Trigonal CoAuCu3In from first principles

This crystal was derived from PdAuCu3In (P3m1; itself made from Cu2In by substitution) by replacing Pd by Co.

Method
Structure relaxed by r2SCAN in our DFT code. Relaxed separately: the hybrid HSE06 (our DFT code) and PBEsol (our DFT code).

Computing times, on virtual CPUs of a shared AMD EPYC server
Method | k-points | One run
r2SCAN (our DFT code) | 11×11×8 | 2.7 min on 1 CPU
r2SCAN (VASP) | 11×11×8 | not given
PBEsol (our DFT code) | 11×11×8 | 2.1 min on 1 CPU
r2SCAN (our DFT code, second run) | 11×11×8 | 2.4 min on 1 CPU
HSE06 (our DFT code) | 9×9×7 | 74 s on 12 CPUs
HSEsol (our DFT code) | 9×9×7 | 73 s on 12 CPUs
PBEsol+DMFT (w2dynamics) | 12×12×8 | not given
One run is the wall time to compute the 6-atom cell from scratch, at fixed geometry with those k-points, plus any analysis of its bands, orbitals and charges, which differs between methods. DMFT's k-points and times are for primitive cells, which can have fewer atoms, and one run covers its bands and all the iterations of its loop.

A machine-learned potential finds that this structure, once disturbed, distorts and gains at least 37 meV per atom. r2SCAN tends to overstate a metal's moments. HSE06 tends to make a metal's bands too wide and its moments too large, so a GGA is often nearer to measurement. The density of states is a broadened average over interpolated bands, and can be 20% or more from the value at the Fermi level itself. Bulk CoAuCu3In was computed with parallel spins. At its relaxed geometry under PBEsol, the lower of two antiparallel starts ends within 15 meV per magnetic atom, so the true order is left open. That test may not hold for r2SCAN, which finds much larger moments.

Properties
Property | Method and value
Formation energy (eV/atom) | r2SCAN gives 0.070, HSE06 gives −0.075, PBEsol gives 0.126
Spin moment per atom (μB) | r2SCAN gives 0.32, HSE06 gives 0.32, PBEsol gives 0.22
Volume per atom (Å³) | r2SCAN gives 14.15, HSE06 gives 14.60, PBEsol gives 13.65
Density of states at E_F (states/eV per atom) | r2SCAN gives 0.36, HSE06 gives 0.28, PBEsol gives 0.82

It has no band gap in r2SCAN. It has none in HSE06 or HSEsol either. Dynamical mean-field theory (PBEsol+DMFT in w2dynamics; U = 7.3 eV and J = 0.88 eV on Co d) describes the paramagnet at 600 K. Such results depend on U and J. The paramagnet is a metal whose quasiparticles are damped, so its mass enhancement is rough. It has a mass enhancement of 7.2 and unscreened d moments of up to 1.6 μB.

Stability
At 0 K, the machine-learned potential PET-OMat-S finds almost no stiffness against one strain. In r2SCAN it is unstable against its elements.

Structure
The crystal is trigonal (P3m1). Its primitive cell in fractional coordinates:
a, b, c = 4.294, 4.294, 5.314 Å; α, β, γ = 90°, 90°, 120°
Cu 0 0 0.0194
Cu 0.6667 0.3333 0.3182
Cu 0.3333 0.6667 0.6607
Co 0.3333 0.6667 0.1694
In 0.6667 0.3333 0.8318
Au 0 0 0.5005